Relaxed structures: Ge2TeSe

Films of Ge2TeSe with (11-20) faces were cut to different thicknesses. Each has the bulk's composition, and bare surfaces. The in-plane lattice was held at the bulk's, and all atoms relaxed.

The (11-20) surface of Ge2TeSe (R3m), 4.0 Å film, relaxed in PBEsol (VASP):
16
Lattice="13.7373 0.0003 0 -1.1921 6.9066 0 0 0 15.0232" pbc="T T F"
Te 4.356 4.245 6.331
Te 0.435 5.993 6.361
Se 11.66 0.753 6.681
Se 8.089 2.498 6.657
Ge 9.344 5.25 6.713
Ge 6.922 0.091 6.833
Ge 12.94 3.449 6.772
Ge 3.059 1.749 6.928
Ge 2.463 5.202 8.095
Ge 6.326 3.544 8.19
Ge 9.94 1.797 8.31
Se 11.064 4.206 8.342
Ge 12.344 6.902 8.251
Se 7.493 5.952 8.366
Te 4.952 0.792 8.692
Te 1.031 2.54 8.662

The (11-20) surface of Ge2TeSe (R3m), 6.1 Å film, relaxed in PBEsol (VASP):
24
Lattice="13.7373 0.0003 0 -1.1921 6.9066 0 0 0 17.0464" pbc="T T F"
Te 4.25 4.237 6.498
Te 0.394 5.873 6.481
Ge 7.08 0.268 6.649
Ge 3.198 1.903 6.576
Se 11.611 0.621 6.656
Se 8.002 2.428 6.668
Ge 12.987 3.588 6.694
Ge 9.402 5.411 6.729
Te 4.943 0.773 8.523
Ge 9.885 1.65 8.523
Te 1.13 2.436 8.523
Ge 6.223 3.391 8.523
Se 11.09 4.221 8.523
Ge 2.354 5.084 8.523
Se 7.461 6.003 8.523
Ge 12.287 6.778 8.523
Ge 9.402 5.411 10.318
Ge 7.08 0.268 10.398
Se 11.611 0.621 10.39
Se 8.002 2.428 10.378
Ge 12.987 3.588 10.353
Ge 3.198 1.903 10.47
Te 4.25 4.237 10.549
Te 0.394 5.873 10.565

The (11-20) surface of Ge2TeSe (R3m), 8.1 Å film, relaxed in PBEsol (VASP):
32
Lattice="13.7373 0.0003 0 -1.1921 6.9066 0 0 0 19.0696" pbc="T T F"
Te 4.357 4.241 6.287
Te 0.406 5.945 6.312
Se 11.614 0.718 6.613
Se 8.084 2.462 6.596
Ge 3.1 1.806 6.716
Ge 12.917 3.497 6.735
Ge 7.001 0.147 6.788
Ge 9.358 5.304 6.793
Ge 2.461 5.201 8.078
Ge 6.319 3.519 8.166
Ge 12.338 6.889 8.212
Ge 9.928 1.762 8.293
Se 11.084 4.195 8.432
Te 1.088 2.494 8.524
Se 7.453 5.967 8.464
Te 4.913 0.817 8.555
Te 4.317 4.27 10.515
Te 0.492 5.948 10.546
Se 11.68 0.742 10.638
Se 8.049 2.514 10.606
Ge 9.332 5.215 10.777
Ge 6.915 0.065 10.904
Ge 12.934 3.436 10.858
Ge 3.057 1.748 10.992
Ge 13.513 0.044 12.334
Ge 9.954 1.85 12.276
Ge 6.405 3.601 12.281
Ge 2.504 5.26 12.353
Se 11.018 4.171 12.457
Se 7.488 5.916 12.474
Te 4.953 0.788 12.783
Te 1.002 2.492 12.758

The (11-20) surface of Ge2TeSe (R3m), 10.1 Å film, relaxed in PBEsol (VASP):
40
Lattice="13.7373 0.0003 0 -1.1921 6.9066 0 0 0 21.0928" pbc="T T F"
Te 4.313 4.231 6.418
Te 0.373 5.902 6.413
Ge 3.142 1.867 6.577
Ge 7.109 0.201 6.716
Se 11.587 0.673 6.706
Se 8.059 2.441 6.712
Ge 12.895 3.553 6.684
Ge 9.379 5.357 6.803
Ge 2.402 5.145 8.299
Te 1.08 2.47 8.45
Ge 6.273 3.459 8.412
Ge 12.313 6.824 8.41
Te 4.936 0.793 8.454
Ge 9.915 1.703 8.495
Se 11.086 4.208 8.506
Se 7.481 5.976 8.543
Ge 7.007 0.233 10.546
Se 11.656 0.645 10.546
Ge 3.154 1.884 10.546
Se 7.954 2.468 10.546
Ge 13.029 3.566 10.546
Te 4.253 4.276 10.546
Ge 9.416 5.364 10.546
Te 0.485 5.915 10.546
Te 4.936 0.793 12.639
Ge 9.915 1.703 12.598
Te 1.08 2.47 12.643
Se 11.086 4.208 12.587
Se 7.481 5.976 12.55
Ge 6.273 3.459 12.681
Ge 12.313 6.824 12.683
Ge 2.402 5.145 12.793
Ge 9.379 5.357 14.29
Ge 7.109 0.201 14.377
Se 11.587 0.673 14.387
Se 8.059 2.441 14.38
Ge 12.895 3.553 14.409
Ge 3.142 1.867 14.516
Te 4.313 4.231 14.674
Te 0.373 5.902 14.68
